Relaxed structures: Sn4SiGe3

In Sn4SiGe3, every Sn atom was replaced by C or Pb. Each began in the structure of Sn4SiGe3, and the atoms and the lattice relaxed within its symmetry.

Sn4SiGe3 (R3m), relaxed in HSE06:
{"group": "R3m", "cell": {"a": 4.308, "c": 42.463}, "sites": [["Ge", "3a", 0, 0, 0.0052], ["Ge", "3a", 0, 0, 0.4372], ["Ge", "3a", 0, 0, 0.4952], ["Si", "3a", 0, 0, 0.688], ["Sn", "3a", 0, 0, 0.183], ["Sn", "3a", 0, 0, 0.2493], ["Sn", "3a", 0, 0, 0.7494], ["Sn", "3a", 0, 0, 0.9427]]}

C4SiGe3 (R3m), unstable to distortion according to a learned potential, relaxed in r2SCAN:
{"group": "R3m", "cell": {"a": 2.986, "c": 40.42}, "sites": [["C", "3a", 0, 0, 0.1967], ["C", "3a", 0, 0, 0.2341], ["C", "3a", 0, 0, 0.7638], ["C", "3a", 0, 0, 0.914], ["Ge", "3a", 0, 0, 0.4494], ["Ge", "3a", 0, 0, 0.5104], ["Ge", "3a", 0, 0, 0.9641], ["Si", "3a", 0, 0, 0.7174]]}

C4SiGe3 (R3m), unstable to distortion according to a learned potential, relaxed in PBEsol:
{"group": "R3m", "cell": {"a": 2.969, "c": 38.741}, "sites": [["C", "3a", 0, 0, 0.0831], ["C", "3a", 0, 0, 0.24], ["C", "3a", 0, 0, 0.7631], ["C", "3a", 0, 0, 0.8019], ["Ge", "3a", 0, 0, 0.0304], ["Ge", "3a", 0, 0, 0.4897], ["Ge", "3a", 0, 0, 0.5533], ["Si", "3a", 0, 0, 0.2884]]}

C4SiGe3 (R3m), unstable to distortion according to a learned potential, relaxed in HSE06:
{"group": "R3m", "cell": {"a": 2.979, "c": 39.021}, "sites": [["C", "3a", 0, 0, 0.084], ["C", "3a", 0, 0, 0.2389], ["C", "3a", 0, 0, 0.7639], ["C", "3a", 0, 0, 0.8026], ["Ge", "3a", 0, 0, 0.0321], ["Ge", "3a", 0, 0, 0.4892], ["Ge", "3a", 0, 0, 0.5525], ["Si", "3a", 0, 0, 0.2868]]}

Pb4SiGe3 (R3m), unstable to distortion according to a learned potential, relaxed in r2SCAN:
{"group": "R3m", "cell": {"a": 4.014, "c": 51.949}, "sites": [["Ge", "3a", 0, 0, 0.5164], ["Ge", "3a", 0, 0, 0.5624], ["Ge", "3a", 0, 0, 0.9876], ["Pb", "3a", 0, 0, 0.0425], ["Pb", "3a", 0, 0, 0.2545], ["Pb", "3a", 0, 0, 0.7589], ["Pb", "3a", 0, 0, 0.8215], ["Si", "3a", 0, 0, 0.3063]]}

Pb4SiGe3 (R3m), unstable to distortion according to a learned potential, relaxed in PBEsol:
{"group": "R3m", "cell": {"a": 3.957, "c": 52.127}, "sites": [["Ge", "3a", 0, 0, 0.5163], ["Ge", "3a", 0, 0, 0.5621], ["Ge", "3a", 0, 0, 0.9883], ["Pb", "3a", 0, 0, 0.0428], ["Pb", "3a", 0, 0, 0.2553], ["Pb", "3a", 0, 0, 0.7584], ["Pb", "3a", 0, 0, 0.82], ["Si", "3a", 0, 0, 0.3068]]}

Pb4SiGe3 (R3m), unstable to distortion according to a learned potential, relaxed in HSE06:
{"group": "R3m", "cell": {"a": 3.992, "c": 52.374}, "sites": [["Ge", "3a", 0, 0, 0.0127], ["Ge", "3a", 0, 0, 0.4373], ["Ge", "3a", 0, 0, 0.4833], ["Pb", "3a", 0, 0, 0.1786], ["Pb", "3a", 0, 0, 0.2407], ["Pb", "3a", 0, 0, 0.7451], ["Pb", "3a", 0, 0, 0.9584], ["Si", "3a", 0, 0, 0.6939]]}

Pb4SiGe3 (R3m), held on the lattice of Sn4SiGe3, relaxed in r2SCAN:
{"group": "R3m", "cell": {"a": 4.308, "c": 42.551}, "sites": [["Ge", "3a", 0, 0, 0.5071], ["Ge", "3a", 0, 0, 0.5632], ["Ge", "3a", 0, 0, 0.9908], ["Pb", "3a", 0, 0, 0.0533], ["Pb", "3a", 0, 0, 0.2511], ["Pb", "3a", 0, 0, 0.7523], ["Pb", "3a", 0, 0, 0.8196], ["Si", "3a", 0, 0, 0.3126]]}

Pb4SiGe3 (R3m), held on the lattice of Sn4SiGe3, relaxed in PBEsol:
{"group": "R3m", "cell": {"a": 4.291, "c": 42.527}, "sites": [["Ge", "3a", 0, 0, 0.5074], ["Ge", "3a", 0, 0, 0.5635], ["Ge", "3a", 0, 0, 0.9898], ["Pb", "3a", 0, 0, 0.0524], ["Pb", "3a", 0, 0, 0.2517], ["Pb", "3a", 0, 0, 0.7524], ["Pb", "3a", 0, 0, 0.8196], ["Si", "3a", 0, 0, 0.3132]]}

Pb4SiGe3 (R3m), held on the lattice of Sn4SiGe3, relaxed in HSE06:
{"group": "R3m", "cell": {"a": 4.307, "c": 42.466}, "sites": [["Ge", "3a", 0, 0, 0.5067], ["Ge", "3a", 0, 0, 0.5632], ["Ge", "3a", 0, 0, 0.9915], ["Pb", "3a", 0, 0, 0.0539], ["Pb", "3a", 0, 0, 0.2507], ["Pb", "3a", 0, 0, 0.7523], ["Pb", "3a", 0, 0, 0.8195], ["Si", "3a", 0, 0, 0.3121]]}
